Relaxed structures: Ga

A uniaxial stress strained pure Ga along [010]. Positive strain is tensile. The atoms and the rest of the lattice relaxed, so that the only stress is the imposed one.

Ga (Cmce), relaxed in PBEsol (GPAW):
{"group": "Cmce", "cell": {"a": 4.498, "b": 7.646, "c": 4.512}, "sites": [["Ga", "8f", 0, 0.1558, 0.9178]]}

Ga (Cmce), -0.8% uniaxial strain along [010], relaxed in PBEsol (GPAW):
{"group": "Cmce", "cell": {"a": 4.508, "b": 7.585, "c": 4.519}, "sites": [["Ga", "8f", 0, 0.1562, 0.9161]]}

Ga (Cmce), -1.6% uniaxial strain along [010], relaxed in PBEsol (GPAW):
{"group": "Cmce", "cell": {"a": 4.523, "b": 7.524, "c": 4.526}, "sites": [["Ga", "8f", 0, 0.1566, 0.9141]]}

Ga (Cmce), -2.4% uniaxial strain along [010], relaxed in PBEsol (GPAW):
{"group": "Cmce", "cell": {"a": 4.542, "b": 7.463, "c": 4.533}, "sites": [["Ga", "8f", 0, 0.1571, 0.912]]}

Ga (Cmce), -2.4% uniaxial strain along [010], other dimensions held, relaxed in PBEsol (GPAW):
{"group": "Cmce", "cell": {"a": 4.498, "b": 7.463, "c": 4.512}, "sites": [["Ga", "8f", 0, 0.1567, 0.9133]]}
